Relaxed structures: RuCuAl6

One point defect at a time was put into RuCuAl6: Cu vacancy; Ru vacancy; Cu-on-Ru antisite. The perfect cell has 32 atoms. Its lattice was held, and the atoms relaxed.

RuCuAl6 (P2/m), relaxed in r2SCAN (VASP):
{"group": "P2/m", "cell": {"a": 5.46, "b": 2.865, "c": 8.049, "beta": 109.83}, "sites": [["Al", "2m", 0.2496, 0, 0.4992], ["Al", "2n", 0.1451, 0.5, 0.7806], ["Al", "2n", 0.3641, 0.5, 0.2193], ["Cu", "1a", 0, 0, 0], ["Ru", "1d", 0.5, 0, 0]]}

RuCuAl6 (P2/m), relaxed in PBEsol (VASP):
{"group": "P2/m", "cell": {"a": 5.458, "b": 2.874, "c": 8.084, "beta": 109.73}, "sites": [["Al", "2m", 0.25, 0, 0.4999], ["Al", "2n", 0.1455, 0.5, 0.7827], ["Al", "2n", 0.3632, 0.5, 0.2174], ["Cu", "1a", 0, 0, 0], ["Ru", "1d", 0.5, 0, 0]]}

RuCuAl6 (P2/m), relaxed in N12 (VASP):
{"group": "P2/m", "cell": {"a": 5.43, "b": 2.886, "c": 8.208, "beta": 109.32}, "sites": [["Al", "2m", 0.25, 0, 0.4998], ["Al", "2n", 0.1483, 0.5, 0.7871], ["Al", "2n", 0.3618, 0.5, 0.2128], ["Cu", "1a", 0, 0, 0], ["Ru", "1d", 0.5, 0, 0]]}

A neutral Cu vacancy in RuCuAl6 (P2/m), 32-atom cell, relaxed in r2SCAN (VASP):
{"group": "C2/m", "cell": {"a": 10.92, "b": 11.462, "c": 8.049, "beta": 109.83}, "sites": [["Al", "4i", 0.1221, 0, 0.4893], ["Al", "4i", 0.1265, 0.5, 0.5043], ["Al", "8j", 0.0722, 0.3752, 0.7768], ["Al", "8j", 0.0733, 0.1219, 0.7909], ["Al", "8j", 0.1253, 0.2503, 0.5013], ["Al", "8j", 0.177, 0.1214, 0.2068], ["Al", "8j", 0.1844, 0.3747, 0.2257], ["Cu", "2b", 0, 0.5, 0], ["Cu", "4g", 0, 0.2569, 0], ["Ru", "4e", 0.25, 0.25, 0], ["Ru", "4i", 0.2439, 0.5, 0.0025]]}

A neutral Cu vacancy in RuCuAl6 (P2/m), 32-atom cell, relaxed in PBEsol (VASP):
{"group": "C2/m", "cell": {"a": 10.915, "b": 11.498, "c": 8.084, "beta": 109.73}, "sites": [["Al", "4i", 0.1219, 0, 0.4887], ["Al", "4i", 0.1269, 0.5, 0.5054], ["Al", "8j", 0.0727, 0.3751, 0.7785], ["Al", "8j", 0.0734, 0.1215, 0.7944], ["Al", "8j", 0.1256, 0.2505, 0.5025], ["Al", "8j", 0.1753, 0.1207, 0.2028], ["Al", "8j", 0.1842, 0.3744, 0.2247], ["Cu", "2b", 0, 0.5, 0], ["Cu", "4g", 0, 0.2576, 0], ["Ru", "4e", 0.25, 0.25, 0], ["Ru", "4i", 0.243, 0.5, 0.0031]]}

A neutral Cu vacancy in RuCuAl6 (P2/m), 32-atom cell, relaxed in N12 (VASP):
{"group": "C2/m", "cell": {"a": 10.859, "b": 11.543, "c": 8.208, "beta": 109.32}, "sites": [["Al", "4i", 0.1216, 0, 0.492], ["Al", "4i", 0.1279, 0.5, 0.5045], ["Al", "8j", 0.0737, 0.1205, 0.8038], ["Al", "8j", 0.0747, 0.3755, 0.7819], ["Al", "8j", 0.1255, 0.2516, 0.5026], ["Al", "8j", 0.1722, 0.1189, 0.1945], ["Al", "8j", 0.1852, 0.3732, 0.2217], ["Cu", "2b", 0, 0.5, 0], ["Cu", "4g", 0, 0.2605, 0], ["Ru", "4e", 0.25, 0.25, 0], ["Ru", "4i", 0.2421, 0.5, 0.0048]]}

A neutral Ru vacancy in RuCuAl6 (P2/m), 32-atom cell, relaxed in r2SCAN (VASP):
{"group": "C2/m", "cell": {"a": 10.92, "b": 11.462, "c": 8.049, "beta": 109.83}, "sites": [["Al", "4i", 0.1238, 0, 0.4927], ["Al", "4i", 0.1262, 0.5, 0.5045], ["Al", "8j", 0.067, 0.3756, 0.7797], ["Al", "8j", 0.0695, 0.1223, 0.7861], ["Al", "8j", 0.1266, 0.2517, 0.5062], ["Al", "8j", 0.1758, 0.1227, 0.2131], ["Al", "8j", 0.1785, 0.3758, 0.2213], ["Cu", "4e", 0.25, 0.25, 0], ["Cu", "4i", 0.2481, 0.5, 0.9998], ["Ru", "2b", 0, 0.5, 0], ["Ru", "4g", 0, 0.2473, 0]]}

A neutral Ru vacancy in RuCuAl6 (P2/m), 32-atom cell, relaxed in PBEsol (VASP):
{"group": "C2/m", "cell": {"a": 10.915, "b": 11.498, "c": 8.084, "beta": 109.73}, "sites": [["Al", "4i", 0.1228, 0, 0.4896], ["Al", "4i", 0.1265, 0.5, 0.5049], ["Al", "8j", 0.0675, 0.3755, 0.7813], ["Al", "8j", 0.0704, 0.1215, 0.7907], ["Al", "8j", 0.1268, 0.2515, 0.5069], ["Al", "8j", 0.1744, 0.1218, 0.2083], ["Al", "8j", 0.1783, 0.3756, 0.2201], ["Cu", "4e", 0.25, 0.25, 0], ["Cu", "4i", 0.2465, 0.5, 0.0003], ["Ru", "2b", 0, 0.5, 0], ["Ru", "4g", 0, 0.2488, 0]]}

A neutral Ru vacancy in RuCuAl6 (P2/m), 32-atom cell, relaxed in N12 (VASP):
{"group": "C2/m", "cell": {"a": 10.859, "b": 11.543, "c": 8.208, "beta": 109.32}, "sites": [["Al", "4i", 0.1228, 0, 0.4925], ["Al", "4i", 0.1274, 0.5, 0.5049], ["Al", "8j", 0.0676, 0.3753, 0.7849], ["Al", "8j", 0.0716, 0.1189, 0.8], ["Al", "8j", 0.1265, 0.2517, 0.5054], ["Al", "8j", 0.1719, 0.1198, 0.2018], ["Al", "8j", 0.177, 0.3756, 0.2149], ["Cu", "4e", 0.25, 0.25, 0], ["Cu", "4i", 0.2446, 0.5, 0.9991], ["Ru", "2b", 0, 0.5, 0], ["Ru", "4g", 0, 0.2489, 0]]}

A neutral Cu-on-Ru antisite in RuCuAl6 (P2/m), 32-atom cell, relaxed in r2SCAN (VASP):
{"group": "C2/m", "cell": {"a": 10.92, "b": 11.462, "c": 8.049, "beta": 109.83}, "sites": [["Al", "4i", 0.1238, 0.5, 0.4974], ["Al", "4i", 0.1261, 0, 0.5002], ["Al", "8j", 0.0679, 0.3747, 0.7821], ["Al", "8j", 0.068, 0.1247, 0.7739], ["Al", "8j", 0.1254, 0.2521, 0.5015], ["Al", "8j", 0.1774, 0.3751, 0.2175], ["Al", "8j", 0.1807, 0.125, 0.2261], ["Cu", "2a", 0, 0, 0], ["Cu", "4e", 0.25, 0.25, 0], ["Cu", "4i", 0.2469, 0, 0.0021], ["Ru", "2b", 0, 0.5, 0], ["Ru", "4g", 0, 0.2419, 0]]}

A neutral Cu-on-Ru antisite in RuCuAl6 (P2/m), 32-atom cell, relaxed in PBEsol (VASP):
{"group": "C2/m", "cell": {"a": 10.915, "b": 11.498, "c": 8.084, "beta": 109.73}, "sites": [["Al", "4i", 0.1237, 0.5, 0.4967], ["Al", "4i", 0.1258, 0, 0.4991], ["Al", "8j", 0.0684, 0.3747, 0.7841], ["Al", "8j", 0.0688, 0.1246, 0.7761], ["Al", "8j", 0.1254, 0.2523, 0.5015], ["Al", "8j", 0.177, 0.3751, 0.2155], ["Al", "8j", 0.1803, 0.1249, 0.2239], ["Cu", "2a", 0, 0, 0], ["Cu", "4e", 0.25, 0.25, 0], ["Cu", "4i", 0.2475, 0, 0.0019], ["Ru", "2b", 0, 0.5, 0], ["Ru", "4g", 0, 0.2423, 0]]}

A neutral Cu-on-Ru antisite in RuCuAl6 (P2/m), 32-atom cell, relaxed in N12 (VASP):
{"group": "C2/m", "cell": {"a": 10.859, "b": 11.543, "c": 8.208, "beta": 109.32}, "sites": [["Al", "4i", 0.1238, 0.5, 0.4982], ["Al", "4i", 0.126, 0, 0.4984], ["Al", "8j", 0.0692, 0.3744, 0.7882], ["Al", "8j", 0.0697, 0.1244, 0.7796], ["Al", "8j", 0.1253, 0.2511, 0.5007], ["Al", "8j", 0.1753, 0.3748, 0.2118], ["Al", "8j", 0.1796, 0.1247, 0.2201], ["Cu", "2a", 0, 0, 0], ["Cu", "4e", 0.25, 0.25, 0], ["Cu", "4i", 0.2471, 0, 0.0004], ["Ru", "2b", 0, 0.5, 0], ["Ru", "4g", 0, 0.2425, 0]]}
